Crystal record: YIn4As5 (I-4m2)

This crystal was built from ScAl4N5 (I-4m2; itself made from AlN by substitution) by replacing Al by In, then replacing Sc by Y, then replacing N by As.

How was it computed?
The DFT code relaxed the cell in r2SCAN, with the DFT code's soft PAW datasets, plane waves to 500 eV, Gaussian smearing of 0.1 eV. A copy was also relaxed with the hybrid HSE06 and PBEsol.

Computing times, on virtual CPUs of a shared AMD EPYC server
Method | k-points | One run
r2SCAN | 7×7×7 | 3.2 min on 1 CPU
PBEsol | 7×7×7 | 1.7 min on 1 CPU
r2SCAN+D3(BJ)-ATM | 7×7×7 | 1.9 min on 1 CPU
HISS | 4×4×4 | 3.4 min on 4 CPUs
HSE06 | 4×4×4 | 3.4 min on 4 CPUs
One run is the wall time to compute the 10-atom cell from scratch, at fixed geometry with those k-points, plus any analysis of its bands, orbitals and charges, which differs between methods. Semilocal runs correct the energies, forces and stresses of HISS and HSE06 for a coarse k-mesh, and a single run's time leaves them out.

The HSE06 k-mesh is coarse, which can put its gap about 0.05 eV off. The density of states is a broadened average over interpolated bands, and can be 20% or more from the value at the Fermi level itself.

Where are the atoms?
The crystal is tetragonal (I-4m2). Its primitive cell in POSCAR format:
YIn4As5
1.0
0 -4.3614 0
-4.3614 0 0
2.1807 -2.1807 -15.5451
As In Y
5 4 1
Direct
0.4448 0.0552 0.1105
0.8471 0.6529 0.3059
0.25 0.25 0.5
0.6529 0.8471 0.6941
0.0552 0.4448 0.8895
0.3959 0.6041 0.2083
0.7986 0.2014 0.4028
0.2014 0.7986 0.5972
0.6041 0.3959 0.7917
0 0 0

What does the calculation predict?
Band gap (eV): r2SCAN gives 0.39, HSE06 gives 0.66, PBEsol gives 0.00
Formation energy (eV/atom): r2SCAN gives −0.539, HSE06 gives −0.506, PBEsol gives −0.316
Volume per atom (Å³): r2SCAN gives 29.57, HSE06 gives 29.58, PBEsol gives 29.15
Density of states at E_F (states/eV per atom): PBEsol gives 0.04

In r2SCAN the valence edge is mainly As p; the conduction edge is mainly In s and As s. The hybrid HISS in a DFT program disagrees on the band gap, giving 1.02 eV. The tight-binding model GFN1-xTB has no result, as it failed a test of convergence.

What is known of its stability?
At 0 K, r2SCAN finds no imaginary vibration at the zone centre, though PBEsol finds almost no stiffness against one strain.